Relaxed structures: Ti2CrN3

Films of Ti2CrN3 with (110) faces were cut to different thicknesses. Each has the bulk's composition, and bare surfaces. Indices refer to the conventional cell of the ordered crystal (I4/mmm). On the cubic axes of the simpler crystal in which Ti and Cr aren't told apart, (110) is of the type {100}. The in-plane lattice was held at the bulk's, and all atoms relaxed.

The (110) surface of Ti2CrN3 (I4/mmm), 4.2 Å film, spin-polarized, relaxed in PBE (Quantum ESPRESSO):
12
Lattice="4.2247 0 0 -2.1123 6.2858 0 0 0 15.1123" pbc="T T F"
N 0 0 6.454
N 2.112 2.087 6.489
N 0 4.198 6.489
Cr 2.112 0 6.563
Ti 0 2.032 6.599
Ti 2.112 4.253 6.599
Cr 0 0 8.549
Ti 2.112 2.032 8.514
Ti 0 4.253 8.514
N 0 2.087 8.624
N 2.112 4.198 8.624
N 2.112 0 8.658

The (110) surface of Ti2CrN3 (I4/mmm), 6.3 Å film, spin-polarized, relaxed in PBE (Quantum ESPRESSO):
18
Lattice="4.2247 0 0 -2.1123 6.2858 0 0 0 17.2246" pbc="T T F"
N 2.112 2.092 6.448
N 0 4.194 6.448
N 0 0 6.477
Cr 2.112 0 6.489
Ti 0 2.04 6.632
Ti 2.112 4.246 6.632
Cr 0 0 8.612
N 2.112 0 8.612
Ti 2.112 1.981 8.612
N 0 2.079 8.612
N 2.112 4.207 8.612
Ti 0 4.305 8.612
Ti 0 2.04 10.593
Ti 2.112 4.246 10.593
N 0 0 10.748
Cr 2.112 0 10.736
N 2.112 2.092 10.777
N 0 4.194 10.777

The (110) surface of Ti2CrN3 (I4/mmm), 8.4 Å film, spin-polarized, relaxed in PBE (Quantum ESPRESSO):
24
Lattice="4.2247 0 0 -2.1123 6.2858 0 0 0 19.3368" pbc="T T F"
Cr 2.112 0 6.357
N 0 0 6.456
N 2.112 2.099 6.466
N 0 4.187 6.466
Ti 0 2.04 6.626
Ti 2.112 4.245 6.626
Cr 0 0 8.546
N 0 2.083 8.588
N 2.112 4.203 8.588
N 2.112 0 8.65
Ti 2.112 1.956 8.662
Ti 0 4.329 8.662
N 0 0 10.687
Ti 0 1.956 10.675
N 2.112 2.083 10.749
N 0 4.203 10.749
Ti 2.112 4.329 10.675
Cr 2.112 0 10.791
Ti 2.112 2.04 12.711
Ti 0 4.245 12.711
N 2.112 0 12.881
N 0 2.099 12.871
N 2.112 4.187 12.871
Cr 0 0 12.98
